Relaxed structures: SrCa3Mg4

One point defect at a time was put into SrCa3Mg4: Sr-on-Mg antisite; Ca vacancy (site 1 of 3); Ca-on-Sr antisite. The perfect cell has 32 atoms. Its lattice was held, and the atoms relaxed.

A neutral Sr-on-Mg antisite in SrCa3Mg4 (P4/mmm), 32-atom cell, relaxed in r2SCAN (VASP) (doubtful: the result may have an error that comes from the set-up or the analysis):
32
Lattice="0 11.3666 0 -11.3666 0 0 5.6833 5.6833 8.1052" pbc="T T T"
Sr -5.683 5.714 0.022
Ca -8.493 8.525 0.028
Ca -2.874 8.525 0.028
Sr -5.683 11.336 0.022
Mg -5.683 2.842 2.111
Sr 0 2.842 2.093
Mg -8.568 5.636 2.123
Mg -2.799 5.636 2.123
Mg -5.683 8.525 2.11
Mg 0 8.525 2.107
Mg -8.568 11.414 2.123
Mg -2.799 11.414 2.123
Ca -5.683 5.716 4.033
Ca -8.494 8.525 4.027
Ca -2.873 8.525 4.027
Ca -5.683 11.334 4.033
Ca 0 5.835 4.155
Ca 0 11.215 4.155
Ca -8.374 14.208 4.167
Ca -2.993 14.208 4.167
Mg 0 14.208 5.948
Mg -2.84 5.68 5.981
Mg 2.84 5.68 5.981
Mg 0 8.525 5.998
Mg -2.84 11.37 5.981
Mg 2.84 11.37 5.981
Mg -5.683 14.208 5.998
Mg -5.683 8.525 6.067
Ca -2.689 8.525 7.978
Ca 2.689 8.525 7.978
Sr -5.683 11.496 8.009
Sr -5.683 16.92 8.009

A neutral Sr-on-Mg antisite in SrCa3Mg4 (P4/mmm), 32-atom cell, relaxed in PBEsol (VASP) (doubtful: the result may have an error that comes from the set-up or the analysis):
32
Lattice="0 11.2446 0 -11.2446 0 0 5.6223 5.6223 7.9733" pbc="T T T"
Sr -5.622 5.652 0.019
Ca -8.406 8.433 0.024
Ca -2.839 8.433 0.024
Sr -5.622 11.215 0.019
Mg -5.622 2.811 2.056
Sr 0 2.811 2.069
Mg -8.473 5.58 2.077
Mg -2.772 5.58 2.077
Mg -5.622 8.433 2.075
Mg 0 8.433 2.053
Mg -8.473 11.287 2.077
Mg -2.772 11.287 2.077
Ca -5.622 5.647 3.969
Ca -8.409 8.433 3.965
Ca -2.836 8.433 3.965
Ca -5.622 11.22 3.969
Ca 0 5.772 4.08
Ca 0 11.095 4.08
Ca -8.283 14.056 4.091
Ca -2.962 14.056 4.091
Mg -2.81 5.619 5.894
Mg 2.81 5.619 5.894
Mg 0 8.433 5.92
Mg -2.81 11.248 5.894
Mg 2.81 11.248 5.894
Mg -5.622 14.056 5.921
Mg 0 14.056 5.856
Mg -5.622 8.433 5.958
Ca -2.676 8.433 7.859
Ca 2.676 8.433 7.859
Sr -5.622 11.356 7.883
Sr -5.622 16.755 7.883

A neutral Ca vacancy (site 1 of 3) in SrCa3Mg4 (P4/mmm), 32-atom cell, relaxed in r2SCAN (VASP):
{"group": "I4/mmm", "cell": {"a": 11.367, "c": 16.21}, "sites": [["Ca", "2b", 0, 0, 0.5], ["Ca", "4c", 0, 0.5, 0], ["Ca", "8f", 0.25, 0.25, 0.25], ["Ca", "8h", 0.2439, 0.2439, 0.5], ["Mg", "16n", 0, 0.2346, 0.1102], ["Mg", "16n", 0, 0.2472, 0.3813], ["Sr", "4d", 0, 0.5, 0.25], ["Sr", "4e", 0, 0, 0.253]]}

A neutral Ca vacancy (site 1 of 3) in SrCa3Mg4 (P4/mmm), 32-atom cell, relaxed in PBEsol (VASP):
{"group": "I4/mmm", "cell": {"a": 11.245, "c": 15.947}, "sites": [["Ca", "2b", 0, 0, 0.5], ["Ca", "4c", 0, 0.5, 0], ["Ca", "8f", 0.25, 0.25, 0.25], ["Ca", "8h", 0.2438, 0.2438, 0.5], ["Mg", "16n", 0, 0.2339, 0.1108], ["Mg", "16n", 0, 0.2477, 0.3805], ["Sr", "4d", 0, 0.5, 0.25], ["Sr", "4e", 0, 0, 0.2535]]}

A neutral Ca-on-Sr antisite in SrCa3Mg4 (P4/mmm), 32-atom cell, relaxed in r2SCAN (VASP):
{"group": "I4/mmm", "cell": {"a": 11.367, "c": 16.21}, "sites": [["Ca", "2a", 0, 0, 0], ["Ca", "4d", 0, 0.5, 0.25], ["Ca", "4e", 0, 0, 0.2495], ["Ca", "8f", 0.25, 0.25, 0.25], ["Ca", "8h", 0.249, 0.249, 0], ["Mg", "16n", 0, 0.2453, 0.1283], ["Mg", "16n", 0, 0.2493, 0.3697], ["Sr", "2b", 0, 0, 0.5], ["Sr", "4c", 0, 0.5, 0]]}

A neutral Ca-on-Sr antisite in SrCa3Mg4 (P4/mmm), 32-atom cell, relaxed in PBEsol (VASP):
{"group": "I4/mmm", "cell": {"a": 11.245, "c": 15.947}, "sites": [["Ca", "2a", 0, 0, 0], ["Ca", "4d", 0, 0.5, 0.25], ["Ca", "4e", 0, 0, 0.2494], ["Ca", "8f", 0.25, 0.25, 0.25], ["Ca", "8h", 0.2491, 0.2491, 0], ["Mg", "16n", 0, 0.2456, 0.1278], ["Mg", "16n", 0, 0.2495, 0.3702], ["Sr", "2b", 0, 0, 0.5], ["Sr", "4c", 0, 0.5, 0]]}
